Relaxed structures: Ba2ScO3

A uniaxial stress strained Ba2ScO3 along [001]. Positive strain is tensile. Indices refer to the conventional cell of the ordered crystal (Immm). The atoms and the rest of the lattice relaxed, so that the only stress is the imposed one.

Ba2ScO3 (Immm), relaxed in r2SCAN (our DFT code):
{"group": "Immm", "cell": {"a": 3.849, "b": 4.184, "c": 13.752}, "sites": [["Ba", "4i", 0, 0, 0.3495], ["O", "2d", 0, 0.5, 0], ["O", "4i", 0, 0, 0.1523], ["Sc", "2a", 0, 0, 0]]}

Ba2ScO3 (Immm), relaxed in PBEsol (our DFT code):
{"group": "Immm", "cell": {"a": 3.805, "b": 4.153, "c": 13.616}, "sites": [["Ba", "4i", 0, 0, 0.3497], ["O", "2d", 0, 0.5, 0], ["O", "4i", 0, 0, 0.1528], ["Sc", "2a", 0, 0, 0]]}

Ba2ScO3 (Immm), relaxed in AM05 (VASP):
{"group": "Immm", "cell": {"a": 3.823, "b": 4.166, "c": 13.651}, "sites": [["Ba", "4i", 0, 0, 0.3499], ["O", "2d", 0, 0.5, 0], ["O", "4i", 0, 0, 0.1529], ["Sc", "2a", 0, 0, 0]]}

Ba2ScO3 (Immm), relaxed in r2SCAN+SOC (our DFT code):
{"group": "Immm", "cell": {"a": 3.849, "b": 4.183, "c": 13.751}, "sites": [["Ba", "4i", 0, 0, 0.3495], ["O", "2d", 0, 0.5, 0], ["O", "4i", 0, 0, 0.1523], ["Sc", "2a", 0, 0, 0]]}

Ba2ScO3 (Immm), relaxed in r2SCAN-L (VASP):
{"group": "Immm", "cell": {"a": 3.838, "b": 4.185, "c": 13.741}, "sites": [["Ba", "4i", 0, 0, 0.3494], ["O", "2d", 0, 0.5, 0], ["O", "4i", 0, 0, 0.153], ["Sc", "2a", 0, 0, 0]]}

Ba2ScO3 (Immm), relaxed in HISS (our DFT code):
{"group": "Immm", "cell": {"a": 3.839, "b": 4.159, "c": 13.7}, "sites": [["Ba", "4i", 0, 0, 0.3492], ["O", "2d", 0, 0.5, 0], ["O", "4i", 0, 0, 0.1519], ["Sc", "2a", 0, 0, 0]]}

Ba2ScO3 (Immm), relaxed in HSE06 (our DFT code):
{"group": "Immm", "cell": {"a": 3.854, "b": 4.17, "c": 13.716}, "sites": [["Ba", "4i", 0, 0, 0.3495], ["O", "2d", 0, 0.5, 0], ["O", "4i", 0, 0, 0.152], ["Sc", "2a", 0, 0, 0]]}

Ba2ScO3 (Immm), relaxed in rev-vdW-DF2 (CP2K):
{"group": "Immm", "cell": {"a": 3.896, "b": 4.196, "c": 13.856}, "sites": [["Ba", "4i", 0, 0, 0.3502], ["O", "2d", 0, 0.5, 0], ["O", "4i", 0, 0, 0.1516], ["Sc", "2a", 0, 0, 0]]}

Ba2ScO3 (Immm), -0.75% uniaxial strain along [001], relaxed in r2SCAN (our DFT code):
{"group": "Immm", "cell": {"a": 3.86, "b": 4.191, "c": 13.649}, "sites": [["Ba", "4i", 0, 0, 0.3495], ["O", "2d", 0, 0.5, 0], ["O", "4i", 0, 0, 0.1529], ["Sc", "2a", 0, 0, 0]]}

Ba2ScO3 (Immm), -0.75% uniaxial strain along [001], relaxed in PBEsol (our DFT code):
{"group": "Immm", "cell": {"a": 3.816, "b": 4.16, "c": 13.513}, "sites": [["Ba", "4i", 0, 0, 0.3497], ["O", "2d", 0, 0.5, 0], ["O", "4i", 0, 0, 0.1535], ["Sc", "2a", 0, 0, 0]]}

Ba2ScO3 (Immm), -0.75% uniaxial strain along [001], relaxed in r2SCAN+SOC (our DFT code):
{"group": "Immm", "cell": {"a": 3.86, "b": 4.191, "c": 13.648}, "sites": [["Ba", "4i", 0, 0, 0.3495], ["O", "2d", 0, 0.5, 0], ["O", "4i", 0, 0, 0.1529], ["Sc", "2a", 0, 0, 0]]}

Ba2ScO3 (Immm), -0.75% uniaxial strain along [001], relaxed in HSE06 (our DFT code):
{"group": "Immm", "cell": {"a": 3.864, "b": 4.178, "c": 13.614}, "sites": [["Ba", "4i", 0, 0, 0.3495], ["O", "2d", 0, 0.5, 0], ["O", "4i", 0, 0, 0.1526], ["Sc", "2a", 0, 0, 0]]}

Ba2ScO3 (Immm), -0.75% uniaxial strain along [001], relaxed in rev-vdW-DF2 (CP2K):
{"group": "Immm", "cell": {"a": 3.906, "b": 4.203, "c": 13.751}, "sites": [["Ba", "4i", 0, 0, 0.3502], ["O", "2d", 0, 0.5, 0], ["O", "4i", 0, 0, 0.1522], ["Sc", "2a", 0, 0, 0]]}

Ba2ScO3 (Immm), +0.75% uniaxial strain along [001], relaxed in r2SCAN (our DFT code):
{"group": "Immm", "cell": {"a": 3.839, "b": 4.176, "c": 13.856}, "sites": [["Ba", "4i", 0, 0, 0.3496], ["O", "2d", 0, 0.5, 0], ["O", "4i", 0, 0, 0.1517], ["Sc", "2a", 0, 0, 0]]}

Ba2ScO3 (Immm), +0.75% uniaxial strain along [001], relaxed in PBEsol (our DFT code):
{"group": "Immm", "cell": {"a": 3.794, "b": 4.145, "c": 13.717}, "sites": [["Ba", "4i", 0, 0, 0.3497], ["O", "2d", 0, 0.5, 0], ["O", "4i", 0, 0, 0.1522], ["Sc", "2a", 0, 0, 0]]}

Ba2ScO3 (Immm), +0.75% uniaxial strain along [001], relaxed in r2SCAN+SOC (our DFT code):
{"group": "Immm", "cell": {"a": 3.839, "b": 4.176, "c": 13.855}, "sites": [["Ba", "4i", 0, 0, 0.3496], ["O", "2d", 0, 0.5, 0], ["O", "4i", 0, 0, 0.1517], ["Sc", "2a", 0, 0, 0]]}

Ba2ScO3 (Immm), +0.75% uniaxial strain along [001], relaxed in HSE06 (our DFT code):
{"group": "Immm", "cell": {"a": 3.843, "b": 4.162, "c": 13.82}, "sites": [["Ba", "4i", 0, 0, 0.3496], ["O", "2d", 0, 0.5, 0], ["O", "4i", 0, 0, 0.1514], ["Sc", "2a", 0, 0, 0]]}

Ba2ScO3 (Immm), +0.75% uniaxial strain along [001], relaxed in rev-vdW-DF2 (CP2K):
{"group": "Immm", "cell": {"a": 3.887, "b": 4.189, "c": 13.958}, "sites": [["Ba", "4i", 0, 0, 0.3502], ["O", "2d", 0, 0.5, 0], ["O", "4i", 0, 0, 0.1509], ["Sc", "2a", 0, 0, 0]]}

Ba2ScO3 (Immm), +1.5% uniaxial strain along [001], relaxed in r2SCAN (our DFT code):
{"group": "Immm", "cell": {"a": 3.829, "b": 4.169, "c": 13.959}, "sites": [["Ba", "4i", 0, 0, 0.3497], ["O", "2d", 0, 0.5, 0], ["O", "4i", 0, 0, 0.1511], ["Sc", "2a", 0, 0, 0]]}

Ba2ScO3 (Immm), +1.5% uniaxial strain along [001], relaxed in PBEsol (our DFT code):
{"group": "Immm", "cell": {"a": 3.784, "b": 4.138, "c": 13.819}, "sites": [["Ba", "4i", 0, 0, 0.3498], ["O", "2d", 0, 0.5, 0], ["O", "4i", 0, 0, 0.1516], ["Sc", "2a", 0, 0, 0]]}

Ba2ScO3 (Immm), +1.5% uniaxial strain along [001], relaxed in AM05 (VASP):
{"group": "Immm", "cell": {"a": 3.803, "b": 4.152, "c": 13.855}, "sites": [["Ba", "4i", 0, 0, 0.3501], ["O", "2d", 0, 0.5, 0], ["O", "4i", 0, 0, 0.1516], ["Sc", "2a", 0, 0, 0]]}

Ba2ScO3 (Immm), +1.5% uniaxial strain along [001], relaxed in r2SCAN+SOC (our DFT code):
{"group": "Immm", "cell": {"a": 3.829, "b": 4.169, "c": 13.958}, "sites": [["Ba", "4i", 0, 0, 0.3497], ["O", "2d", 0, 0.5, 0], ["O", "4i", 0, 0, 0.1511], ["Sc", "2a", 0, 0, 0]]}

Ba2ScO3 (Immm), +1.5% uniaxial strain along [001], relaxed in r2SCAN-L (VASP):
{"group": "Immm", "cell": {"a": 3.818, "b": 4.17, "c": 13.948}, "sites": [["Ba", "4i", 0, 0, 0.3495], ["O", "2d", 0, 0.5, 0], ["O", "4i", 0, 0, 0.1519], ["Sc", "2a", 0, 0, 0]]}

Ba2ScO3 (Immm), +1.5% uniaxial strain along [001], relaxed in HISS (our DFT code):
{"group": "Immm", "cell": {"a": 3.819, "b": 4.144, "c": 13.906}, "sites": [["Ba", "4i", 0, 0, 0.3494], ["O", "2d", 0, 0.5, 0], ["O", "4i", 0, 0, 0.1507], ["Sc", "2a", 0, 0, 0]]}

Ba2ScO3 (Immm), +1.5% uniaxial strain along [001], relaxed in HSE06 (our DFT code):
{"group": "Immm", "cell": {"a": 3.833, "b": 4.154, "c": 13.923}, "sites": [["Ba", "4i", 0, 0, 0.3497], ["O", "2d", 0, 0.5, 0], ["O", "4i", 0, 0, 0.1508], ["Sc", "2a", 0, 0, 0]]}

Ba2ScO3 (Immm), +1.5% uniaxial strain along [001], relaxed in rev-vdW-DF2 (CP2K):
{"group": "Immm", "cell": {"a": 3.879, "b": 4.183, "c": 14.062}, "sites": [["Ba", "4i", 0, 0, 0.3503], ["O", "2d", 0, 0.5, 0], ["O", "4i", 0, 0, 0.1503], ["Sc", "2a", 0, 0, 0]]}

Ba2ScO3 (Immm), +1.5% uniaxial strain along [001], other dimensions held, relaxed in r2SCAN (our DFT code):
{"group": "Immm", "cell": {"a": 3.849, "b": 4.184, "c": 13.959}, "sites": [["Ba", "4i", 0, 0, 0.3498], ["O", "2d", 0, 0.5, 0], ["O", "4i", 0, 0, 0.1511], ["Sc", "2a", 0, 0, 0]]}

Ba2ScO3 (Immm), +1.5% uniaxial strain along [001], other dimensions held, relaxed in PBEsol (our DFT code):
{"group": "Immm", "cell": {"a": 3.805, "b": 4.153, "c": 13.819}, "sites": [["Ba", "4i", 0, 0, 0.3499], ["O", "2d", 0, 0.5, 0], ["O", "4i", 0, 0, 0.1516], ["Sc", "2a", 0, 0, 0]]}

Ba2ScO3 (Immm), +1.5% uniaxial strain along [001], other dimensions held, relaxed in r2SCAN+SOC (our DFT code):
{"group": "Immm", "cell": {"a": 3.849, "b": 4.183, "c": 13.958}, "sites": [["Ba", "4i", 0, 0, 0.3498], ["O", "2d", 0, 0.5, 0], ["O", "4i", 0, 0, 0.1511], ["Sc", "2a", 0, 0, 0]]}

Ba2ScO3 (Immm), +1.5% uniaxial strain along [001], other dimensions held, relaxed in HSE06 (our DFT code):
{"group": "Immm", "cell": {"a": 3.854, "b": 4.17, "c": 13.923}, "sites": [["Ba", "4i", 0, 0, 0.3498], ["O", "2d", 0, 0.5, 0], ["O", "4i", 0, 0, 0.1507], ["Sc", "2a", 0, 0, 0]]}

Ba2ScO3 (Immm), +1.5% uniaxial strain along [001], other dimensions held, relaxed in rev-vdW-DF2 (CP2K):
{"group": "Immm", "cell": {"a": 3.896, "b": 4.196, "c": 14.062}, "sites": [["Ba", "4i", 0, 0, 0.3504], ["O", "2d", 0, 0.5, 0], ["O", "4i", 0, 0, 0.1503], ["Sc", "2a", 0, 0, 0]]}
